Computed properties of Hf3Ti2In3 (Immm)

The starting structure is a calculated one from the Alexandria database (agm003327723).

Our DFT code relaxed the cell in r2SCAN, with our DFT code's soft PAW datasets, plane waves to 500 eV, Gaussian smearing of 0.1 eV. That geometry also served for the hybrid HSEsol+SOC (our DFT code). A copy was also relaxed with the hybrid HSE06 (our DFT code) and PBEsol (our DFT code).

Computing times, on virtual CPUs of a shared AMD EPYC server
Method | k-points | One run
r2SCAN (our DFT code) | 9×9×9 | 2.3 min on 1 CPU
r2SCAN (VASP) | 9×9×9 | not given
PBEsol (our DFT code) | 9×9×9 | 69 s on 1 CPU
r2SCAN+SOC (our DFT code) | 9×9×9 | 3.3 min on 6 CPUs
HSEsol+SOC (our DFT code) | 7×7×7 | 6.1 min on 16 CPUs
HSE06 (our DFT code) | 7×7×7 | 44 s on 12 CPUs
One run is the wall time to compute the 8-atom cell from scratch, at fixed geometry with those k-points, plus any analysis of its bands, orbitals and charges, which differs between methods.

HSE06 tends to make a metal's bands too wide and its moments too large, so a GGA is often nearer to measurement. HSEsol+SOC tends to make a metal's bands too wide and its moments too large, so a GGA is often nearer to measurement. HSEsol is HSE06's screened hybrid on PBEsol in place of PBE. The density of states is a broadened average over interpolated bands, and can be 20% or more from the value at the Fermi level itself. The k-mesh alone can make changes of about 3% in the density of states, so its trend here is hardly resolved.

The crystal is orthorhombic (Immm). Its primitive cell in POSCAR format:
Hf3Ti2In3
1.0
0 -4.1626 0
0 0 4.3108
-9.0915 2.0813 -2.1554
Ti In Hf
2 3 3
Direct
0.7513 0.7513 0.5027
0.2487 0.2487 0.4973
0.5 0.5 0
0.3661 0.8661 0.7322
0.6339 0.1339 0.2678
0 0 0
0.1278 0.6278 0.2556
0.8722 0.3722 0.7444

Property | Method and value
Formation energy (eV/atom) | r2SCAN gives −0.213, HSE06 gives −0.183, PBEsol gives −0.192
Volume per atom (Å³) | r2SCAN gives 20.39, HSE06 gives 20.47, PBEsol gives 19.86
Bulk modulus (GPa) | PBEsol gives 113
Density of states at E_F (states/eV per atom) | r2SCAN gives 0.74, HSE06 gives 0.53, PBEsol gives 0.81, HSEsol+SOC gives 0.53
Shear modulus (GPa) | PBEsol gives 50
Debye temperature from elasticity (K) | PBEsol gives 273
Highest phonon at Γ (cm⁻¹) | PBEsol gives 240

It has no band gap in r2SCAN, and the states at the Fermi level are mainly Hf d and Ti d. It has none in HSEsol+SOC or HSE06 either.

At 0 K, PBEsol finds no imaginary vibration at the zone centre.